Computed properties of TiTaRuNi3 (R3m)

This crystal was derived from TiTaRuCo3 (R3m; itself made from TaCo2 by substitution) by replacing Co by Ni.

How was it computed?
r2SCAN: meta-GGA DFT (our DFT code), gave the structure
HSE06: hybrid DFT (our DFT code), relaxed for itself
RPA@r2SCAN: random-phase approximation (VASP), at the r2SCAN geometry

Computing times, on virtual CPUs of a shared AMD EPYC server
Method | k-points | One run
r2SCAN (our DFT code) | 10×10×10 | 85 s on 1 CPU
r2SCAN+rVV10 (our DFT code) | 10×10×10 | 88 s on 2 CPUs
HSE06 (our DFT code) | 10×10×10 | 50 s on 12 CPUs
HSEsol (our DFT code) | 10×10×10 | 52 s on 12 CPUs
RPA@r2SCAN (VASP) | n/a | not given
One run is the wall time to compute the 6-atom cell from scratch, at fixed geometry with those k-points, plus any analysis of its bands, orbitals and charges, which differs between methods. The RPA's time for a cell covers about twenty starts of its program, on the primitive cell and several k-meshes, which count as one run.

A machine-learned potential finds that this structure, once disturbed, distorts and gains at least 8 meV per atom. The properties listed below are for a state with no moment on Ni. The RPA's numerical error is about 5 meV per atom in a crystal with a clear gap and 15 in one without, or at times three times that, so it doesn't resolve smaller differences. Its formation energies count from magnetic elements whose own energies can be 0.1 to 0.2 eV per atom off. HSE06 tends to make a metal's bands too wide and its moments too large, so a GGA is often nearer to measurement. The density of states is a broadened average over interpolated bands, and can be 20% or more from the value at the Fermi level itself.

Where are the atoms?
The crystal is trigonal (R3m). Its primitive cell in POSCAR format:
TiTaRuNi3
1.0
2.3492 1.3563 4.1234
-2.3492 1.3563 4.1234
0 -2.7126 4.1234
Ti Ni Ru Ta
1 3 1 1
Direct
0.9894 0.9894 0.9894
0.3779 0.3779 0.8772
0.3779 0.8772 0.3779
0.8772 0.3779 0.3779
0.377 0.377 0.377
0.7506 0.7506 0.7506

What does the calculation predict?
Method | Formation energy (eV/atom) | Volume per atom (Å³) | Density of states within 0.4 eV of E_F (states/eV per atom)
r2SCAN | −0.263 | 13.14 | 1.15
HSE06 | −0.197 | 13.15 | 0.64
RPA@r2SCAN | −0.239 | n/a | n/a

It has no band gap in r2SCAN, and the states at the Fermi level are mainly Ni d and Ti d. It has none in HSE06 or HSEsol either.

What is known of its stability?
At 0 K, PBEsol in our DFT code finds it unstable, with imaginary vibration at the zone centre (down to 81i cm⁻¹).